Relaxed structures: LaAgO

In LaAgO, a fraction x of the La atoms was replaced by Lu. Every composition used one cell of 12 atoms with 4 of these sites, and the atoms and the lattice relaxed.

LaAgO (P4/nmm), relaxed in MS1 (VASP):
{"group": "P4/nmm", "origin": 2, "cell": {"a": 4.028, "c": 7.895}, "sites": [["Ag", "2c", 0.25, 0.25, 0.5587], ["La", "2c", 0.25, 0.25, 0.1557], ["O", "2a", 0.25, 0.75, 0]]}

LaAgO (P4/nmm), relaxed in HSE06 (our DFT code):
{"group": "P4/nmm", "origin": 2, "cell": {"a": 4.044, "c": 7.96}, "sites": [["Ag", "2c", 0.25, 0.25, 0.5621], ["La", "2c", 0.25, 0.25, 0.1529], ["O", "2a", 0.25, 0.75, 0]]}

LaAgO (P4/nmm), relaxed in optB88-vdW (SIESTA):
{"group": "P4/nmm", "origin": 2, "cell": {"a": 4.05, "c": 7.762}, "sites": [["Ag", "2c", 0.25, 0.25, 0.5762], ["La", "2c", 0.25, 0.25, 0.1598], ["O", "2a", 0.25, 0.75, 0]]}

La3LuAg4O4 (I4mm), relaxed in PBEsol (our DFT code):
{"group": "I4mm", "cell": {"a": 5.557, "c": 15.243}, "sites": [["Ag", "2a", 0, 0, 0.4617], ["Ag", "2a", 0, 0, 0.9878], ["Ag", "4b", 0, 0.5, 0.0331], ["La", "2a", 0, 0, 0.6642], ["La", "4b", 0, 0.5, 0.3288], ["Lu", "2a", 0, 0, 0.1811], ["O", "8c", 0.2462, 0.2462, 0.2454]]}

LaLuAg2O2 (Imma), unstable to distortion according to a learned potential, relaxed in PBEsol (our DFT code):
{"group": "Imma", "cell": {"a": 5.445, "b": 5.525, "c": 15.0}, "sites": [["Ag", "4e", 0, 0.25, 0.014], ["Ag", "4e", 0, 0.25, 0.5413], ["La", "4e", 0, 0.25, 0.3355], ["Lu", "4e", 0, 0.25, 0.8172], ["O", "8g", 0.25, 0.0067, 0.75]]}

LaLuAg2O2 (Imma), unstable to distortion according to a learned potential, relaxed in MS1 (VASP):
{"group": "Imma", "cell": {"a": 5.491, "b": 5.571, "c": 15.244}, "sites": [["Ag", "4e", 0, 0.25, 0.0397], ["Ag", "4e", 0, 0.25, 0.5089], ["La", "4e", 0, 0.25, 0.834], ["Lu", "4e", 0, 0.25, 0.3168], ["O", "8g", 0.25, 0.0061, 0.25]]}

LaLuAg2O2 (Imma), unstable to distortion according to a learned potential, relaxed in HSE06 (our DFT code):
{"group": "Imma", "cell": {"a": 5.522, "b": 5.586, "c": 15.464}, "sites": [["Ag", "4e", 0, 0.25, 0.0125], ["Ag", "4e", 0, 0.25, 0.5394], ["La", "4e", 0, 0.25, 0.3323], ["Lu", "4e", 0, 0.25, 0.815], ["O", "8g", 0.25, 0.0068, 0.75]]}

LaLuAg2O2 (Imma), unstable to distortion according to a learned potential, relaxed in optB88-vdW (SIESTA):
{"group": "Imma", "cell": {"a": 5.521, "b": 5.614, "c": 14.986}, "sites": [["Ag", "4e", 0, 0.25, 0.0201], ["Ag", "4e", 0, 0.25, 0.5462], ["La", "4e", 0, 0.25, 0.3361], ["Lu", "4e", 0, 0.25, 0.8184], ["O", "8g", 0.25, 0.0076, 0.75]]}

LaLu3Ag4O4 (I4mm), unstable to distortion according to a learned potential, relaxed in PBEsol (our DFT code):
{"group": "I4mm", "cell": {"a": 5.396, "c": 14.682}, "sites": [["Ag", "2a", 0, 0, 0.0459], ["Ag", "2a", 0, 0, 0.5203], ["Ag", "4b", 0, 0.5, 0.4747], ["La", "2a", 0, 0, 0.8365], ["Lu", "2a", 0, 0, 0.3169], ["Lu", "4b", 0, 0.5, 0.1754], ["O", "8c", 0.2472, 0.2472, 0.2451]]}

LuAgO (P4/nmm), relaxed in r2SCAN (our DFT code):
{"group": "P4/nmm", "origin": 2, "cell": {"a": 3.774, "c": 7.324}, "sites": [["Ag", "2c", 0.25, 0.25, 0.5618], ["Lu", "2c", 0.25, 0.25, 0.147], ["O", "2a", 0.25, 0.75, 0]]}

LuAgO (P4/nmm), relaxed in PBEsol (our DFT code):
{"group": "P4/nmm", "origin": 2, "cell": {"a": 3.748, "c": 7.24}, "sites": [["Ag", "2c", 0.25, 0.25, 0.562], ["Lu", "2c", 0.25, 0.25, 0.1488], ["O", "2a", 0.25, 0.75, 0]]}

LuAgO (P4/nmm), relaxed in HSE06 (our DFT code):
{"group": "P4/nmm", "origin": 2, "cell": {"a": 3.798, "c": 7.432}, "sites": [["Ag", "2c", 0.25, 0.25, 0.5603], ["Lu", "2c", 0.25, 0.25, 0.144], ["O", "2a", 0.25, 0.75, 0]]}
